Computed properties of Pb2SnSeTe2 (P-3m1)

Pb2SnSeTe2 was built from Pb2CdSeTe2 (P-3m1; itself made from PbTe by substitution) by replacing Cd by Sn.

How was it computed?
PBE: plane-wave DFT (our DFT code), gave the structure
HSEsol: hybrid DFT (our DFT code), at the PBE geometry
PET-OMat-S: machine-learned potential, relaxed for itself
PBEsol: plane-wave DFT (GPAW), at the PBE geometry

Computing times, on virtual CPUs of a shared Intel Xeon (Granite Rapids) server
Method | k-points | One run
PBE (our DFT code) | 9×9×3 | 64 s on 1 CPU
PBEsol (GPAW) | 9×9×3 | not given
HSEsol (our DFT code) | 5×5×2 | 1.7 min on 2 CPUs
PET-OMat-S | n/a | 1.3 s on 1 CPU
One run is the wall time to compute the 6-atom cell from scratch, at fixed geometry with those k-points, plus any analysis of its bands, orbitals and charges, which differs between methods.

The HSEsol k-mesh misses a band edge, which was reached by a step of 0.28 eV along the PBE bands. Spin-orbit coupling is left out of the properties listed below, though the crystal holds Pb and Te.

Where are the atoms?
Trigonal, P-3m1 (No. 164), with a = 4.525 Å, c = 11.082 Å
Se 1a (0, 0, 0)
Sn 1b (0, 0, 1/2)
Te 2d (1/3, 2/3, 0.3336)
Pb 2d (2/3, 1/3, 0.1554)

Sn has 6 Te at 3.20 Å.

What is known of its stability?
The polar vibrations of monochalcogenides of Ge, Sn or Pb are sensitive to the pseudopotential, the basis and, with a narrow gap or none, the k-mesh. Under one functional, two programs can differ on them by tens of cm⁻¹, and even on whether the cell is stable, so a difference between methods needn't come from the functional. At 0 K, PBE finds no imaginary vibration at the zone centre.

What does the calculation predict?
Property | Method and value
Band gap (eV) | PBE gives 0.39, HSEsol gives 0.66, PBEsol gives 0.30
Formation energy (eV/atom) | PBE gives −0.417, PET-OMat-S gives −0.422
Volume per atom (Å³) | PBE gives 32.75, PET-OMat-S gives 32.78
Bulk modulus (GPa) | PBE gives 42, PET-OMat-S gives 41
Harmonic-mean electron mass (m_e) | PBE gives 0.126
Shear modulus (GPa) | PBE gives 26, PET-OMat-S gives 20
Debye temperature from elasticity (K) | PBE gives 194, PET-OMat-S gives 172
Highest TO phonon at Γ (cm⁻¹) | PBE gives 132, PET-OMat-S gives 134

In PBE the gap is nearly direct; the conduction edge is mainly Pb p and Sn p.